Crystal record: HfZr2SSe5 (Cm)

HfZr2SSe5 was built from Hf3SSe5 (Cm; itself made from HfSe2 by substitution) by replacing 66.7% of the Hf by Zr in an ordered pattern.

Method
PBE+D3(BJ): plane-wave DFT (our DFT code), gave the structure
HSE06@PBE: hybrid DFT (GPAW), at the PBE+D3(BJ) geometry
PET-OMAD-S+D3(BJ): machine-learned potential, relaxed for itself

Computing times, on virtual CPUs of a shared Intel Xeon (Granite Rapids) server
Method | k-points | One run
PBE+D3(BJ) (our DFT code) | 7×7×3 | 3.3 min on 1 CPU
HSE06@PBE (GPAW) | 4×4×2 | not given
PET-OMAD-S+D3(BJ) | n/a | under 1 s on 1 CPU
One run is the wall time to compute the 9-atom cell from scratch, at fixed geometry with those k-points, plus any analysis of its bands, orbitals and charges, which differs between methods.

The formation energy's elemental references include the S8 molecule.

Properties
Property | PBE+D3(BJ) | HSE06@PBE | PET-OMAD-S+D3(BJ)
Band gap (eV) | 0.21 | 1.02 | n/a
Formation energy (eV/atom) | −1.396 | n/a | −1.381
Volume per atom (Å³) | 23.94 | n/a | 22.22
Bulk modulus (GPa) | 37 | n/a | 44
Shear modulus (GPa) | 27 | n/a | 32

Stability
At 0 K, PBE+D3(BJ) finds no imaginary vibration at the zone centre.

Structure
The crystal is monoclinic (Cm). Its primitive cell in fractional coordinates:
a, b, c = 3.716, 7.07, 8.801 Å; α, β, γ = 104.47°, 90°, 105.23°
S 0.1413 0.2826 0.5219
Se 0.7988 0.5975 0.8671
Se 0.1993 0.3987 0.1373
Se 0.4674 0.9348 0.2027
Se 0.8655 0.731 0.4668
Se 0.5317 0.0635 0.799
Zr 0.0001 0.0002 0.0008
Zr 0.3304 0.6608 0.6661
Hf 0.6655 0.3309 0.3383

Hf has 2 S at 2.54 and 4 Se at 2.66 to 2.69 Å.